Relaxed structures: Ca2AgGa3Al4

In Ca2AgGa3Al4, one Ga atom in 9 (4-fold site) was replaced by Si, Ge or Hg. All runs used one cell of 30 atoms, in which the atoms and the lattice relaxed.

Ca2AgGa3Al4 (C222), relaxed in r2SCAN:
{"group": "C222", "cell": {"a": 5.996, "b": 5.998, "c": 11.103}, "sites": [["Ag", "2a", 0, 0, 0], ["Al", "2c", 0, 0.5, 0.5], ["Al", "2d", 0, 0, 0.5], ["Al", "4k", 0.25, 0.25, 0.8649], ["Ca", "4k", 0.25, 0.25, 0.2472], ["Ga", "2b", 0, 0.5, 0], ["Ga", "4k", 0.25, 0.25, 0.6394]]}

Ca2AgGa3Al4 (started in C222), relaxed in PBEsol (doubtful: it relaxed to a cell whose proportions differ from the given one's by over 8%):
{"group": "P-4m2", "cell": {"a": 4.21, "c": 11.075}, "sites": [["Ag", "1a", 0, 0, 0], ["Al", "1c", 0.5, 0.5, 0.5], ["Al", "1d", 0, 0, 0.5], ["Al", "2g", 0, 0.5, 0.1354], ["Ca", "2g", 0, 0.5, 0.7521], ["Ga", "1b", 0.5, 0.5, 0], ["Ga", "2g", 0, 0.5, 0.3599]]}

Ca2AgGa3Al4 (C222), relaxed in r2SCAN+SOC:
{"group": "C222", "cell": {"a": 5.992, "b": 5.994, "c": 11.109}, "sites": [["Ag", "2a", 0, 0, 0], ["Al", "2c", 0, 0.5, 0.5], ["Al", "2d", 0, 0, 0.5], ["Al", "4k", 0.25, 0.25, 0.1351], ["Ca", "4k", 0.25, 0.25, 0.7531], ["Ga", "2b", 0, 0.5, 0], ["Ga", "4k", 0.25, 0.25, 0.3605]]}

Ca2AgGa3Al4 (C222), relaxed in HSE03:
{"group": "C222", "cell": {"a": 6.027, "b": 6.029, "c": 11.184}, "sites": [["Ag", "2a", 0, 0, 0], ["Al", "2c", 0, 0.5, 0.5], ["Al", "2d", 0, 0, 0.5], ["Al", "4k", 0.25, 0.25, 0.8645], ["Ca", "4k", 0.25, 0.25, 0.2473], ["Ga", "2b", 0, 0.5, 0], ["Ga", "4k", 0.25, 0.25, 0.6396]]}

Ca2AgGa3Al4 (C222), relaxed in HSE06:
{"group": "C222", "cell": {"a": 6.019, "b": 6.022, "c": 11.177}, "sites": [["Ag", "2a", 0, 0, 0], ["Al", "2c", 0, 0.5, 0.5], ["Al", "2d", 0, 0, 0.5], ["Al", "4k", 0.25, 0.25, 0.8645], ["Ca", "4k", 0.25, 0.25, 0.247], ["Ga", "2b", 0, 0.5, 0], ["Ga", "4k", 0.25, 0.25, 0.6396]]}

Si substituting for Ga (4-fold site) in Ca2AgGa3Al4 (C222), 1 in 9, relaxed in r2SCAN:
{"group": "C222", "cell": {"a": 6.014, "b": 18.029, "c": 11.015}, "sites": [["Ag", "2b", 0, 0.5, 0], ["Ag", "4g", 0, 0.1675, 0], ["Al", "2c", 0, 0.5, 0.5], ["Al", "2d", 0, 0, 0.5], ["Al", "4h", 0, 0.1662, 0.5], ["Al", "4h", 0, 0.3339, 0.5], ["Al", "4k", 0.25, 0.25, 0.8646], ["Al", "8l", 0.2472, 0.0826, 0.1326], ["Ca", "4k", 0.25, 0.25, 0.2466], ["Ca", "8l", 0.2477, 0.4164, 0.7529], ["Ga", "4g", 0, 0.3335, 0], ["Ga", "4k", 0.25, 0.25, 0.6381], ["Ga", "8l", 0.2483, 0.0827, 0.3601], ["Si", "2a", 0, 0, 0]]}

Si substituting for Ga (4-fold site) in Ca2AgGa3Al4 (C222), 1 in 9, relaxed in PBEsol (doubtful: it relaxed to a cell whose proportions differ from the given one's by over 8%):
{"group": "C222", "cell": {"a": 5.973, "b": 17.91, "c": 10.977}, "sites": [["Ag", "2b", 0, 0.5, 0], ["Ag", "4g", 0, 0.1674, 0], ["Al", "2c", 0, 0.5, 0.5], ["Al", "2d", 0, 0, 0.5], ["Al", "4h", 0, 0.1662, 0.5], ["Al", "4h", 0, 0.334, 0.5], ["Al", "4k", 0.25, 0.25, 0.8643], ["Al", "8l", 0.2473, 0.0826, 0.1331], ["Ca", "4k", 0.25, 0.25, 0.2476], ["Ca", "8l", 0.248, 0.4164, 0.7524], ["Ga", "4g", 0, 0.3336, 0], ["Ga", "4k", 0.25, 0.25, 0.6385], ["Ga", "8l", 0.2485, 0.0827, 0.3596], ["Si", "2a", 0, 0, 0]]}

Si substituting for Ga (4-fold site) in Ca2AgGa3Al4 (C222), 1 in 9, relaxed in HSE03:
{"group": "C222", "cell": {"a": 6.051, "b": 18.13, "c": 11.074}, "sites": [["Ag", "2b", 0, 0.5, 0], ["Ag", "4g", 0, 0.168, 0], ["Al", "2c", 0, 0.5, 0.5], ["Al", "2d", 0, 0, 0.5], ["Al", "4h", 0, 0.166, 0.5], ["Al", "4h", 0, 0.3342, 0.5], ["Al", "4k", 0.25, 0.25, 0.864], ["Al", "8l", 0.246, 0.0825, 0.1322], ["Ca", "4k", 0.25, 0.25, 0.2467], ["Ca", "8l", 0.2471, 0.4163, 0.7531], ["Ga", "4g", 0, 0.3335, 0], ["Ga", "4k", 0.25, 0.25, 0.6377], ["Ga", "8l", 0.248, 0.0825, 0.3597], ["Si", "2a", 0, 0, 0]]}

Si substituting for Ga (4-fold site) in Ca2AgGa3Al4 (C222), 1 in 9, relaxed in HSE06:
{"group": "C222", "cell": {"a": 6.042, "b": 18.11, "c": 11.07}, "sites": [["Ag", "2b", 0, 0.5, 0], ["Ag", "4g", 0, 0.168, 0], ["Al", "2c", 0, 0.5, 0.5], ["Al", "2d", 0, 0, 0.5], ["Al", "4h", 0, 0.166, 0.5], ["Al", "4h", 0, 0.3341, 0.5], ["Al", "4k", 0.25, 0.25, 0.864], ["Al", "8l", 0.2461, 0.0825, 0.1322], ["Ca", "4k", 0.25, 0.25, 0.2464], ["Ca", "8l", 0.2471, 0.4163, 0.7534], ["Ga", "4g", 0, 0.3335, 0], ["Ga", "4k", 0.25, 0.25, 0.6378], ["Ga", "8l", 0.248, 0.0825, 0.3596], ["Si", "2a", 0, 0, 0]]}

Ge substituting for Ga (4-fold site) in Ca2AgGa3Al4 (C222), 1 in 9, relaxed in r2SCAN:
{"group": "C222", "cell": {"a": 6.03, "b": 18.067, "c": 11.021}, "sites": [["Ag", "2b", 0, 0.5, 0], ["Ag", "4g", 0, 0.1689, 0], ["Al", "2c", 0, 0.5, 0.5], ["Al", "2d", 0, 0, 0.5], ["Al", "4h", 0, 0.1662, 0.5], ["Al", "4h", 0, 0.3339, 0.5], ["Al", "4k", 0.25, 0.25, 0.8635], ["Al", "8l", 0.2497, 0.416, 0.1332], ["Ca", "4k", 0.25, 0.25, 0.248], ["Ca", "8l", 0.2485, 0.4165, 0.7524], ["Ga", "4g", 0, 0.3328, 0], ["Ga", "4k", 0.25, 0.25, 0.6374], ["Ga", "8l", 0.2485, 0.0827, 0.3605], ["Ge", "2a", 0, 0, 0]]}

Ge substituting for Ga (4-fold site) in Ca2AgGa3Al4 (C222), 1 in 9, relaxed in PBEsol (doubtful: it relaxed to a cell whose proportions differ from the given one's by over 8%):
{"group": "C222", "cell": {"a": 5.989, "b": 17.946, "c": 10.985}, "sites": [["Ag", "2b", 0, 0.5, 0], ["Ag", "4g", 0, 0.1687, 0], ["Al", "2c", 0, 0.5, 0.5], ["Al", "2d", 0, 0, 0.5], ["Al", "4h", 0, 0.1661, 0.5], ["Al", "4h", 0, 0.334, 0.5], ["Al", "4k", 0.25, 0.25, 0.8631], ["Al", "8l", 0.2493, 0.4159, 0.1336], ["Ca", "4k", 0.25, 0.25, 0.249], ["Ca", "8l", 0.2488, 0.4165, 0.7517], ["Ga", "4g", 0, 0.3327, 0], ["Ga", "4k", 0.25, 0.25, 0.6378], ["Ga", "8l", 0.2486, 0.0827, 0.36], ["Ge", "2a", 0, 0, 0]]}

Ge substituting for Ga (4-fold site) in Ca2AgGa3Al4 (C222), 1 in 9, relaxed in HSE03:
{"group": "C222", "cell": {"a": 6.066, "b": 18.168, "c": 11.086}, "sites": [["Ag", "2b", 0, 0.5, 0], ["Ag", "4g", 0, 0.169, 0], ["Al", "2c", 0, 0.5, 0.5], ["Al", "2d", 0, 0, 0.5], ["Al", "4h", 0, 0.1661, 0.5], ["Al", "4h", 0, 0.334, 0.5], ["Al", "4k", 0.25, 0.25, 0.8631], ["Al", "8l", 0.2497, 0.0839, 0.1332], ["Ca", "4k", 0.25, 0.25, 0.2482], ["Ca", "8l", 0.2481, 0.4164, 0.7521], ["Ga", "4g", 0, 0.3329, 0], ["Ga", "4k", 0.25, 0.25, 0.6372], ["Ga", "8l", 0.2483, 0.0826, 0.3603], ["Ge", "2a", 0, 0, 0]]}

Ge substituting for Ga (4-fold site) in Ca2AgGa3Al4 (C222), 1 in 9, relaxed in HSE06:
{"group": "C222", "cell": {"a": 6.057, "b": 18.147, "c": 11.081}, "sites": [["Ag", "2b", 0, 0.5, 0], ["Ag", "4g", 0, 0.169, 0], ["Al", "2c", 0, 0.5, 0.5], ["Al", "2d", 0, 0, 0.5], ["Al", "4h", 0, 0.1661, 0.5], ["Al", "4h", 0, 0.334, 0.5], ["Al", "4k", 0.25, 0.25, 0.8632], ["Al", "8l", 0.2497, 0.0839, 0.1333], ["Ca", "4k", 0.25, 0.25, 0.2479], ["Ca", "8l", 0.2481, 0.4164, 0.7524], ["Ga", "4g", 0, 0.3329, 0], ["Ga", "4k", 0.25, 0.25, 0.6373], ["Ga", "8l", 0.2483, 0.0826, 0.3603], ["Ge", "2a", 0, 0, 0]]}

Hg substituting for Ga (4-fold site) in Ca2AgGa3Al4 (C222), 1 in 9, relaxed in r2SCAN:
{"group": "C222", "cell": {"a": 6.026, "b": 18.012, "c": 11.15}, "sites": [["Ag", "2b", 0, 0.5, 0], ["Ag", "4g", 0, 0.1684, 0], ["Al", "2c", 0, 0.5, 0.5], ["Al", "2d", 0, 0, 0.5], ["Al", "4h", 0, 0.1669, 0.5], ["Al", "4h", 0, 0.3329, 0.5], ["Al", "4k", 0.25, 0.25, 0.8639], ["Al", "8l", 0.2464, 0.4153, 0.1368], ["Ca", "4k", 0.25, 0.25, 0.2489], ["Ca", "8l", 0.2488, 0.0832, 0.7515], ["Ga", "4g", 0, 0.3326, 0], ["Ga", "4k", 0.25, 0.25, 0.6392], ["Ga", "8l", 0.2492, 0.4161, 0.3615], ["Hg", "2a", 0, 0, 0]]}

Hg substituting for Ga (4-fold site) in Ca2AgGa3Al4 (C222), 1 in 9, relaxed in PBEsol (doubtful: it relaxed to a cell whose proportions differ from the given one's by over 8%):
{"group": "C222", "cell": {"a": 5.983, "b": 17.898, "c": 11.107}, "sites": [["Ag", "2b", 0, 0.5, 0], ["Ag", "4g", 0, 0.1683, 0], ["Al", "2c", 0, 0.5, 0.5], ["Al", "2d", 0, 0, 0.5], ["Al", "4h", 0, 0.1668, 0.5], ["Al", "4h", 0, 0.3329, 0.5], ["Al", "4k", 0.25, 0.25, 0.8637], ["Al", "8l", 0.2464, 0.4153, 0.1368], ["Ca", "4k", 0.25, 0.25, 0.2499], ["Ca", "8l", 0.249, 0.0833, 0.7505], ["Ga", "4g", 0, 0.3326, 0], ["Ga", "4k", 0.25, 0.25, 0.6397], ["Ga", "8l", 0.2495, 0.4162, 0.3608], ["Hg", "2a", 0, 0, 0]]}

Hg substituting for Ga (4-fold site) in Ca2AgGa3Al4 (C222), 1 in 9, relaxed in r2SCAN+SOC:
{"group": "C222", "cell": {"a": 6.018, "b": 18.016, "c": 11.145}, "sites": [["Ag", "2b", 0, 0.5, 0], ["Ag", "4g", 0, 0.1684, 0], ["Al", "2c", 0, 0.5, 0.5], ["Al", "2d", 0, 0, 0.5], ["Al", "4h", 0, 0.1668, 0.5], ["Al", "4h", 0, 0.333, 0.5], ["Al", "4k", 0.25, 0.25, 0.864], ["Al", "8l", 0.2471, 0.4155, 0.1365], ["Ca", "4k", 0.25, 0.25, 0.2486], ["Ca", "8l", 0.2491, 0.0832, 0.752], ["Ga", "4g", 0, 0.3328, 0], ["Ga", "4k", 0.25, 0.25, 0.6392], ["Ga", "8l", 0.2494, 0.4162, 0.3613], ["Hg", "2a", 0, 0, 0]]}

Hg substituting for Ga (4-fold site) in Ca2AgGa3Al4 (C222), 1 in 9, relaxed in HSE03:
{"group": "C222", "cell": {"a": 6.056, "b": 18.113, "c": 11.227}, "sites": [["Ag", "2b", 0, 0.5, 0], ["Ag", "4g", 0, 0.1682, 0], ["Al", "2c", 0, 0.5, 0.5], ["Al", "2d", 0, 0, 0.5], ["Al", "4h", 0, 0.1669, 0.5], ["Al", "4h", 0, 0.3328, 0.5], ["Al", "4k", 0.25, 0.25, 0.8637], ["Al", "8l", 0.2467, 0.4154, 0.137], ["Ca", "4k", 0.25, 0.25, 0.2489], ["Ca", "8l", 0.2489, 0.0832, 0.7517], ["Ga", "4g", 0, 0.3327, 0], ["Ga", "4k", 0.25, 0.25, 0.6394], ["Ga", "8l", 0.2492, 0.4161, 0.3613], ["Hg", "2a", 0, 0, 0]]}

Hg substituting for Ga (4-fold site) in Ca2AgGa3Al4 (C222), 1 in 9, relaxed in HSE06:
{"group": "C222", "cell": {"a": 6.047, "b": 18.089, "c": 11.225}, "sites": [["Ag", "2b", 0, 0.5, 0], ["Ag", "4g", 0, 0.1683, 0], ["Al", "2c", 0, 0.5, 0.5], ["Al", "2d", 0, 0, 0.5], ["Al", "4h", 0, 0.1669, 0.5], ["Al", "4h", 0, 0.3329, 0.5], ["Al", "4k", 0.25, 0.25, 0.8637], ["Al", "8l", 0.2468, 0.4154, 0.137], ["Ca", "4k", 0.25, 0.25, 0.2486], ["Ca", "8l", 0.249, 0.0832, 0.752], ["Ga", "4g", 0, 0.3327, 0], ["Ga", "4k", 0.25, 0.25, 0.6394], ["Ga", "8l", 0.2491, 0.4161, 0.3612], ["Hg", "2a", 0, 0, 0]]}
